Crystal record: Mg5ZnSe6 (C2/m)

This crystal was built from Mg5ZnO6 (C2/m; itself made from MgO by substitution) by replacing O by Se.

Method
The geometry is from PBEsol (VASP, 520 eV cutoff) under symmetry constraints. Single-point runs followed with the hybrid HSE06@PBE (GPAW). Values from the machine-learned potential MACE-MPA-0 follow a separate relaxation.

Computing times, on virtual CPUs of a shared Intel Xeon server
Method | k-points | One run
PBEsol (VASP) | 7×5×7 | not given
HSE06@PBE (GPAW) | 4×3×4 | 17 min on 8 CPUs
MACE-MPA-0 | n/a | under 1 s on 1 CPU
One run is the wall time to compute the 12-atom cell from scratch, at fixed geometry with those k-points, plus any analysis of its bands, orbitals and charges, which differs between methods.

Structure
The crystal is monoclinic (C2/m). Its primitive cell in fractional coordinates:
a, b, c = 3.833, 6.643, 10.146 Å; α, β, γ = 70.83°, 100.89°, 90°
Se 0.2496 0.7519 0.4993
Se 0.9198 0.7407 0.8395
Se 0.0802 0.2593 0.1605
Se 0.5825 0.7472 0.165
Se 0.7504 0.2481 0.5007
Se 0.4175 0.2528 0.835
Mg 0 0 0
Mg 0.6656 0.0019 0.3313
Mg 0.8334 0.5001 0.6669
Mg 0.3344 0.9981 0.6687
Mg 0.1666 0.4999 0.3331
Zn 0.5 0.5 0

Mg has 6 Se at 2.71 to 2.75 Å; Zn has 6 Se at 2.66 to 2.68 Å.

Properties
Band gap (eV): PBEsol gives 0.97, HSE06@PBE gives 1.86
Formation energy (eV/atom): PBEsol gives −1.112, MACE-MPA-0 gives −1.104
Volume per atom (Å³): PBEsol gives 19.93, MACE-MPA-0 gives 20.59
Bulk modulus (GPa): PBEsol gives 68, MACE-MPA-0 gives 63
Harmonic-mean electron mass (m_e): PBEsol gives 0.299
Shear modulus (GPa): PBEsol gives 43, MACE-MPA-0 gives 39

In PBEsol the gap is indirect; the valence edge is mainly Se p; the conduction edge is mainly Zn s and Mg s.

Stability
At 0 K, PBEsol finds no imaginary vibration at the zone centre.